Relaxed structures: Mg2Cu2SiGeO8

Biaxial strain was applied to Mg2Cu2SiGeO8 in the (100) plane. Positive strain is tensile. Indices refer to the conventional cell of the ordered crystal (Imm2). The atoms and the rest of the lattice relaxed, so that the only stress is the imposed one.

Mg2Cu2SiGeO8 (Imm2), +1.2% biaxial strain in the (100) plane, spin-polarized, relaxed in PBEsol (VASP):
{"group": "Imm2", "cell": {"a": 5.681, "b": 6.004, "c": 8.154}, "sites": [["Cu", "4c", 0.2485, 0, 0.7491], ["Ge", "2a", 0, 0, 0.1223], ["Mg", "4d", 0, 0.2494, 0.5015], ["O", "4c", 0.2417, 0.5, 0.9985], ["O", "4c", 0.2459, 0.5, 0.4936], ["O", "4d", 0, 0.244, 0.248], ["O", "4d", 0, 0.275, 0.7584], ["Si", "2b", 0, 0.5, 0.8794]]}

Mg2Cu2SiGeO8 (Imm2), +2.4% biaxial strain in the (100) plane, spin-polarized, relaxed in PBEsol (VASP):
{"group": "Imm2", "cell": {"a": 5.63, "b": 6.075, "c": 8.251}, "sites": [["Cu", "4c", 0.2485, 0, 0.7493], ["Ge", "2a", 0, 0, 0.1228], ["Mg", "4d", 0, 0.2494, 0.5013], ["O", "4c", 0.2422, 0.5, 0.9994], ["O", "4c", 0.2459, 0.5, 0.4925], ["O", "4d", 0, 0.2421, 0.2477], ["O", "4d", 0, 0.2777, 0.7588], ["Si", "2b", 0, 0.5, 0.8794]]}

Mg2Cu2SiGeO8 (Imm2), +3.6% biaxial strain in the (100) plane, spin-polarized, relaxed in PBEsol (VASP):
{"group": "Imm2", "cell": {"a": 5.582, "b": 6.146, "c": 8.348}, "sites": [["Cu", "4c", 0.2484, 0.5, 0.7495], ["Ge", "2b", 0, 0.5, 0.1231], ["Mg", "4d", 0, 0.2506, 0.5009], ["O", "4c", 0.2429, 0, 0.9999], ["O", "4c", 0.2457, 0, 0.4919], ["O", "4d", 0, 0.2199, 0.7594], ["O", "4d", 0, 0.2594, 0.2471], ["Si", "2a", 0, 0, 0.8795]]}

Mg2Cu2SiGeO8 (Imm2), +3.6% biaxial strain in the (100) plane, other dimensions held, spin-polarized, relaxed in PBEsol (VASP):
{"group": "Imm2", "cell": {"a": 5.737, "b": 6.146, "c": 8.348}, "sites": [["Cu", "4c", 0.2496, 0.5, 0.2493], ["Ge", "2a", 0, 0, 0.1211], ["Mg", "4d", 0, 0.2496, 0.5013], ["O", "4c", 0.2404, 0.5, 0.9995], ["O", "4c", 0.2467, 0.5, 0.4924], ["O", "4d", 0, 0.2404, 0.2466], ["O", "4d", 0, 0.2791, 0.7602], ["Si", "2b", 0, 0.5, 0.8803]]}
